Relaxed structures: CoPtSi4

Films of CoPtSi4 with (101) faces were cut to different thicknesses. Each has the bulk's composition, and bare surfaces. Indices refer to the conventional cell of the ordered crystal (P4/mmm). On the cubic axes of the simpler crystal in which Co and Pt aren't told apart, (101) is of the type {111}. The in-plane lattice was held at the bulk's, and all atoms relaxed.

The (101) surface of CoPtSi4 (P4/mmm), 6.4 Å film, relaxed in PBEsol (GPAW):
12
Lattice="6.9536 0 0 0 3.826 0 0 0 17.9437" pbc="T T F"
Si 0.048 0 6.661
Si 3.825 1.913 6.734
Pt 1.405 1.913 7.341
Co 4.883 0 7.436
Si 5.974 1.913 8.138
Si 2.723 0 8.224
Si 4.83 0 9.72
Si 1.578 1.913 9.806
Co 2.669 0 10.507
Pt 6.148 1.913 10.603
Si 3.728 1.913 11.21
Si 0.55 0 11.283

The (101) surface of CoPtSi4 (P4/mmm), 9.6 Å film, relaxed in PBEsol (GPAW):
18
Lattice="6.9536 0 0 0 3.826 0 0 0 21.1389" pbc="T T F"
Si 0.054 0 6.618
Si 3.825 1.913 6.682
Pt 1.413 1.913 7.321
Co 4.873 0 7.388
Si 5.977 1.913 8.093
Si 2.725 0 8.236
Si 4.869 0 9.665
Si 1.626 1.913 9.798
Co 2.717 0 10.569
Pt 6.194 1.913 10.569
Si 3.808 1.913 11.341
Si 0.565 0 11.474
Si 2.709 0 12.903
Si 6.411 1.913 13.046
Co 0.561 0 13.75
Pt 4.021 1.913 13.818
Si 5.38 0 14.521
Si 1.609 1.913 14.457

The (101) surface of CoPtSi4 (P4/mmm), 12.8 Å film, relaxed in PBEsol (GPAW):
24
Lattice="6.9536 0 0 0 3.826 0 0 0 24.334" pbc="T T F"
Si 0.044 0 6.617
Si 3.822 1.913 6.692
Pt 1.404 1.913 7.306
Co 4.871 0 7.406
Si 5.977 1.913 8.094
Si 2.716 0 8.213
Si 4.864 0 9.684
Si 1.611 1.913 9.776
Co 2.691 0 10.534
Pt 6.195 1.913 10.572
Si 3.788 1.913 11.278
Si 0.563 0 11.473
Si 2.753 0 12.861
Si 6.481 1.913 13.056
Co 0.625 0 13.8
Pt 4.075 1.913 13.762
Si 5.405 0 14.65
Si 1.705 1.913 14.558
Si 0.6 0 16.121
Si 4.292 1.913 16.24
Co 5.398 0 16.928
Pt 1.912 1.913 17.028
Si 6.448 1.913 17.642
Si 3.272 0 17.717
